Relaxed structures: Cr2SbTe

Films of Cr2SbTe with (11-20) faces were cut to different thicknesses. Each has the bulk's composition, and bare surfaces. The in-plane lattice was held at the bulk's, and all atoms relaxed.

Cr2SbTe (P-6m2), spin-polarized, relaxed in PBEsol (VASP):
{"group": "P-6m2", "cell": {"a": 3.991, "c": 5.774}, "sites": [["Cr", "2g", 0, 0, 0.2526], ["Sb", "1f", "2/3", "1/3", 0.5], ["Te", "1c", "1/3", "2/3", 0]]}

The (11-20) surface of Cr2SbTe (P-6m2), 4.0 Å film, spin-polarized, relaxed in PBEsol (VASP):
8
Lattice="5.7725 0 0 0 6.9128 0 0 0 14.994" pbc="T T F"
Te 0 1.729 6.114
Sb 2.886 5.184 6.076
Cr 1.459 0 7.496
Cr 4.314 0 7.496
Cr 1.459 3.456 7.498
Cr 4.314 3.456 7.498
Sb 2.886 1.727 8.918
Te 0 5.185 8.88

The (11-20) surface of Cr2SbTe (P-6m2), 6.0 Å film, spin-polarized, relaxed in PBEsol (VASP):
12
Lattice="5.7725 0 0 0 6.9128 0 0 0 16.9881" pbc="T T F"
Te 0 1.188 6.403
Sb 2.886 5.712 6.508
Cr 1.451 3.446 6.661
Cr 4.321 3.446 6.661
Cr 1.448 0.026 8.494
Cr 4.324 0.026 8.494
Sb 2.886 2.233 8.494
Te 0 4.696 8.494
Cr 1.451 3.446 10.327
Cr 4.321 3.446 10.327
Sb 2.886 5.712 10.48
Te 0 1.188 10.585

The (11-20) surface of Cr2SbTe (P-6m2), 8.0 Å film, spin-polarized, relaxed in PBEsol (VASP):
16
Lattice="5.7725 0 0 0 6.9128 0 0 0 18.9821" pbc="T T F"
Te 0 1.237 6.293
Sb 2.886 5.643 6.391
Cr 1.459 3.422 6.801
Cr 4.313 3.422 6.801
Cr 1.445 0.034 8.294
Cr 4.327 0.034 8.294
Te 0 4.658 8.618
Sb 2.886 2.287 8.695
Sb 2.886 5.744 10.287
Te 0 1.202 10.364
Cr 1.445 3.49 10.688
Cr 4.327 3.49 10.688
Cr 1.459 6.878 12.181
Cr 4.313 6.878 12.181
Sb 2.886 2.187 12.591
Te 0 4.694 12.689
